Relaxed structures: TaNbSi3C5

One point defect at a time was put into TaNbSi3C5: Ta-on-Nb antisite; Ta interstitial; Li interstitial. The perfect cell has 40 atoms. Its lattice was held, and the atoms relaxed.

TaNbSi3C5 (P3m1), relaxed in r2SCAN+rVV10:
{"group": "P3m1", "cell": {"a": 3.181, "c": 13.546}, "sites": [["C", "1a", 0, 0, 0.5635], ["C", "1a", 0, 0, 0.9636], ["C", "1b", "1/3", "2/3", 0.1481], ["C", "1b", "1/3", "2/3", 0.7429], ["C", "1c", "2/3", "1/3", 0.3317], ["Nb", "1a", 0, 0, 0.3988], ["Si", "1b", "1/3", "2/3", 0.0067], ["Si", "1b", "1/3", "2/3", 0.5974], ["Si", "1c", "2/3", "1/3", 0.1919], ["Ta", "1a", 0, 0, 0.8053]]}

A neutral Ta-on-Nb antisite in TaNbSi3C5 (P3m1), 40-atom cell, relaxed in r2SCAN:
{"group": "P3m1", "cell": {"a": 6.371, "c": 13.566}, "sites": [["C", "1a", 0, 0, 0.5621], ["C", "1a", 0, 0, 0.9638], ["C", "1b", "1/3", "2/3", 0.3319], ["C", "1c", "2/3", "1/3", 0.1483], ["C", "1c", "2/3", "1/3", 0.7433], ["C", "3d", 0.1664, 0.3328, 0.7428], ["C", "3d", 0.1667, 0.3334, 0.1482], ["C", "3d", 0.3325, 0.1663, 0.3318], ["C", "3d", 0.5, 0, 0.9636], ["C", "3d", 0.5001, 0.0001, 0.5635], ["Nb", "3d", 0.0006, 0.5003, 0.3989], ["Si", "1b", "1/3", "2/3", 0.1919], ["Si", "1c", "2/3", "1/3", 0.0069], ["Si", "1c", "2/3", "1/3", 0.5975], ["Si", "3d", 0.1666, 0.3333, 0.5972], ["Si", "3d", 0.1667, 0.3334, 0.0069], ["Si", "3d", 0.3333, 0.1667, 0.1921], ["Ta", "1a", 0, 0, 0.3986], ["Ta", "1a", 0, 0, 0.8053], ["Ta", "3d", 0.0004, 0.5002, 0.8052]]}

A neutral Ta-on-Nb antisite in TaNbSi3C5 (P3m1), 40-atom cell, relaxed in PBEsol:
{"group": "P3m1", "cell": {"a": 6.346, "c": 13.545}, "sites": [["C", "1a", 0, 0, 0.5613], ["C", "1a", 0, 0, 0.9638], ["C", "1b", "1/3", "2/3", 0.3319], ["C", "1c", "2/3", "1/3", 0.1485], ["C", "1c", "2/3", "1/3", 0.7427], ["C", "3d", 0.1665, 0.333, 0.7424], ["C", "3d", 0.1666, 0.3332, 0.1484], ["C", "3d", 0.3333, 0.1666, 0.3324], ["C", "3d", 0.5, 0, 0.9637], ["C", "3d", 0.5001, 0.0002, 0.5625], ["Nb", "3d", 0.0013, 0.5007, 0.3993], ["Si", "1b", "1/3", "2/3", 0.1916], ["Si", "1c", "2/3", "1/3", 0.0067], ["Si", "1c", "2/3", "1/3", 0.5975], ["Si", "3d", 0.1666, 0.3333, 0.0066], ["Si", "3d", 0.1667, 0.3334, 0.5972], ["Si", "3d", 0.3334, 0.1667, 0.192], ["Ta", "1a", 0, 0, 0.3991], ["Ta", "1a", 0, 0, 0.8059], ["Ta", "3d", 0.0003, 0.5001, 0.8059]]}

A neutral Ta-on-Nb antisite in TaNbSi3C5 (P3m1), 40-atom cell, relaxed in r2SCAN+rVV10:
{"group": "P3m1", "cell": {"a": 6.362, "c": 13.546}, "sites": [["C", "1a", 0, 0, 0.5621], ["C", "1a", 0, 0, 0.9638], ["C", "1b", "1/3", "2/3", 0.3318], ["C", "1c", "2/3", "1/3", 0.1483], ["C", "1c", "2/3", "1/3", 0.7431], ["C", "3d", 0.1664, 0.3329, 0.7427], ["C", "3d", 0.1667, 0.3334, 0.1482], ["C", "3d", 0.3325, 0.1662, 0.3319], ["C", "3d", 0.5, 0, 0.9636], ["C", "3d", 0.5001, 0.0001, 0.5635], ["Nb", "3d", 0.0006, 0.5003, 0.399], ["Si", "1b", "1/3", "2/3", 0.1919], ["Si", "1c", "2/3", "1/3", 0.0068], ["Si", "1c", "2/3", "1/3", 0.5975], ["Si", "3d", 0.1666, 0.3333, 0.5972], ["Si", "3d", 0.1667, 0.3334, 0.0068], ["Si", "3d", 0.3333, 0.1667, 0.192], ["Ta", "1a", 0, 0, 0.3988], ["Ta", "1a", 0, 0, 0.8054], ["Ta", "3d", 0.0004, 0.5002, 0.8053]]}

A neutral Ta interstitial in TaNbSi3C5 (P3m1), 40-atom cell, relaxed in r2SCAN:
41
Lattice="6.3715 0 0 -3.1857 5.5179 0 0 0 13.5659" pbc="T T T"
Si 3.138 1.814 0.25
Si -0.095 1.923 0.365
Si -1.57 4.478 0.365
C 1.623 4.618 1.97
C 3.161 1.827 2.122
C -0.008 1.862 2.19
C -1.579 4.583 2.19
Si 1.578 0.913 2.734
Si 4.775 0.914 2.677
Si 0.034 3.701 2.72
Si 3.177 3.682 2.677
C 4.835 0.949 4.541
C 3.237 3.716 4.541
C 1.585 0.918 4.586
C 0.011 3.687 4.59
Nb 3.241 0.045 5.448
Nb 1.658 2.787 5.448
Nb -1.57 2.775 5.47
Nb 3.178 5.516 5.521
C 3.166 0.131 7.557
C 1.695 2.68 7.557
C 0.043 0.027 7.724
C -1.469 2.833 7.692
Si 1.526 4.562 7.824
Si 0.105 1.939 8.176
Si 3.304 1.91 8.187
Si -1.456 4.643 8.176
C 1.233 4.393 9.631
Ta 3.011 5.419 9.906
C 3.446 1.992 10.122
C 0.185 1.898 10.263
C -1.451 4.732 10.263
Ta 3.485 0.107 11.008
Ta 1.833 2.967 11.008
Ta -1.39 2.878 11.098
C 2.296 5.007 11.905
Ta 1 0.58 12.196
C 1.515 2.639 13.19
C -0.145 5.513 13.19
C 4.705 2.719 13.258
Si 1.453 4.519 13.51

A neutral Ta interstitial in TaNbSi3C5 (P3m1), 40-atom cell, relaxed in PBEsol:
41
Lattice="6.3456 0 0 -3.1728 5.4955 0 0 0 13.5448" pbc="T T T"
Si 3.09 1.786 0.243
Si -0.128 1.889 0.362
Si -1.603 4.444 0.362
C 1.596 4.588 1.953
C 3.123 1.805 2.118
C -0.028 1.84 2.188
C -1.595 4.555 2.188
Si 1.551 0.898 2.735
Si 4.731 0.898 2.672
Si 0.019 3.677 2.704
Si 3.141 3.651 2.672
C 4.807 0.951 4.538
C 3.225 3.691 4.538
C 1.584 0.917 4.593
C 0.002 3.667 4.579
Nb 3.234 0.036 5.456
Nb -1.558 2.767 5.486
Nb 1.647 2.786 5.456
Nb 3.166 5.494 5.517
C 3.18 0.168 7.543
C 1.734 2.674 7.543
C 0.078 0.047 7.691
C -1.415 2.849 7.685
Si 1.557 4.565 7.765
Si 3.341 1.931 8.196
Si 0.147 1.957 8.205
Si -1.407 4.648 8.205
C 1.195 4.356 9.588
Ta 2.987 5.39 9.849
C 3.466 2.003 10.111
C 0.216 1.875 10.264
C -1.443 4.749 10.264
Ta 3.491 0.12 10.997
Ta 1.847 2.967 10.997
Ta -1.354 2.884 11.103
C 2.287 4.986 11.871
Ta 0.989 0.573 12.14
C 1.47 2.608 13.156
C 4.65 2.687 13.235
C -0.181 5.468 13.156
Si 1.423 4.488 13.48

A neutral Ta interstitial in TaNbSi3C5 (P3m1), 40-atom cell, relaxed in r2SCAN+rVV10:
41
Lattice="6.362 0 0 -3.181 5.5097 0 0 0 13.5461" pbc="T T T"
Si 3.127 1.808 0.248
Si -0.101 1.914 0.363
Si -1.576 4.469 0.363
C 1.618 4.609 1.965
C 3.152 1.822 2.119
C -0.012 1.856 2.187
C -1.581 4.574 2.187
Si 1.571 0.909 2.729
Si 4.763 0.91 2.674
Si 0.031 3.693 2.712
Si 3.168 3.673 2.674
C 4.824 0.948 4.535
C 3.231 3.707 4.535
C 1.583 0.916 4.58
C 0.008 3.68 4.58
Nb 3.236 0.042 5.444
Nb 1.652 2.784 5.444
Nb -1.565 2.772 5.468
Nb 3.173 5.508 5.514
C 3.167 0.14 7.547
C 1.703 2.676 7.547
C 0.051 0.032 7.711
C -1.456 2.834 7.685
Si 1.531 4.559 7.802
Si 0.115 1.941 8.171
Si 3.309 1.913 8.181
Si -1.445 4.642 8.171
C 1.224 4.382 9.609
Ta 3.003 5.409 9.885
C 3.447 1.992 10.108
C 0.19 1.892 10.249
C -1.449 4.732 10.249
Ta 3.483 0.109 10.993
Ta 1.834 2.965 10.993
Ta -1.381 2.878 11.084
C 2.293 4.999 11.886
Ta 0.999 0.579 12.172
C 1.505 2.633 13.17
C 4.691 2.711 13.236
C -0.15 5.5 13.17
Si 1.447 4.511 13.49

A neutral Li interstitial in TaNbSi3C5 (P3m1), 40-atom cell, relaxed in r2SCAN:
{"group": "P3m1", "cell": {"a": 6.371, "c": 13.566}, "sites": [["C", "1a", 0, 0, 0.5643], ["C", "1a", 0, 0, 0.9659], ["C", "1b", "1/3", "2/3", 0.33], ["C", "1c", "2/3", "1/3", 0.1529], ["C", "1c", "2/3", "1/3", 0.7422], ["C", "3d", 0.1658, 0.3316, 0.1516], ["C", "3d", 0.1727, 0.3455, 0.7485], ["C", "3d", 0.3386, 0.1693, 0.3349], ["C", "3d", 0.5001, 0.0003, 0.9713], ["C", "3d", 0.5004, 0.0007, 0.5647], ["Li", "1b", "1/3", "2/3", 0.6861], ["Nb", "1a", 0, 0, 0.3987], ["Nb", "3d", 0.0084, 0.5042, 0.4009], ["Si", "1b", "1/3", "2/3", 0.1923], ["Si", "1c", "2/3", "1/3", 0.0125], ["Si", "1c", "2/3", "1/3", 0.6028], ["Si", "3d", 0.1632, 0.3264, 0.5908], ["Si", "3d", 0.1656, 0.3311, 0.0112], ["Si", "3d", 0.334, 0.167, 0.1957], ["Ta", "1a", 0, 0, 0.806], ["Ta", "3d", 0.507, 0.014, 0.8144]]}

A neutral Li interstitial in TaNbSi3C5 (P3m1), 40-atom cell, relaxed in PBEsol:
{"group": "P3m1", "cell": {"a": 6.346, "c": 13.545}, "sites": [["C", "1a", 0, 0, 0.5621], ["C", "1a", 0, 0, 0.9654], ["C", "1b", "1/3", "2/3", 0.3295], ["C", "1c", "2/3", "1/3", 0.1531], ["C", "1c", "2/3", "1/3", 0.7435], ["C", "3d", 0.1656, 0.3313, 0.1517], ["C", "3d", 0.1716, 0.3432, 0.7468], ["C", "3d", 0.3393, 0.1696, 0.3358], ["C", "3d", 0.5001, 0.0002, 0.971], ["C", "3d", 0.5004, 0.0007, 0.5646], ["Li", "1b", "1/3", "2/3", 0.6858], ["Nb", "1a", 0, 0, 0.3987], ["Nb", "3d", 0.0094, 0.5047, 0.4018], ["Si", "1b", "1/3", "2/3", 0.1917], ["Si", "1c", "2/3", "1/3", 0.0122], ["Si", "1c", "2/3", "1/3", 0.603], ["Si", "3d", 0.1628, 0.3256, 0.5919], ["Si", "3d", 0.1656, 0.3312, 0.0108], ["Si", "3d", 0.334, 0.167, 0.1958], ["Ta", "1a", 0, 0, 0.8062], ["Ta", "3d", 0.5057, 0.0113, 0.8147]]}

A neutral Li interstitial in TaNbSi3C5 (P3m1), 40-atom cell, relaxed in r2SCAN+rVV10:
{"group": "P3m1", "cell": {"a": 6.362, "c": 13.546}, "sites": [["C", "1a", 0, 0, 0.5643], ["C", "1a", 0, 0, 0.9658], ["C", "1b", "1/3", "2/3", 0.3303], ["C", "1c", "2/3", "1/3", 0.1528], ["C", "1c", "2/3", "1/3", 0.7428], ["C", "3d", 0.1658, 0.3316, 0.1517], ["C", "3d", 0.1725, 0.3449, 0.7481], ["C", "3d", 0.3384, 0.1692, 0.3349], ["C", "3d", 0.5001, 0.0001, 0.9712], ["C", "3d", 0.5004, 0.0008, 0.565], ["Li", "1b", "1/3", "2/3", 0.6855], ["Nb", "1a", 0, 0, 0.3989], ["Nb", "3d", 0.0079, 0.5039, 0.4012], ["Si", "1b", "1/3", "2/3", 0.1925], ["Si", "1c", "2/3", "1/3", 0.0124], ["Si", "1c", "2/3", "1/3", 0.6031], ["Si", "3d", 0.1631, 0.3262, 0.5906], ["Si", "3d", 0.1656, 0.3311, 0.0112], ["Si", "3d", 0.334, 0.167, 0.1957], ["Ta", "1a", 0, 0, 0.806], ["Ta", "3d", 0.5065, 0.013, 0.8144]]}
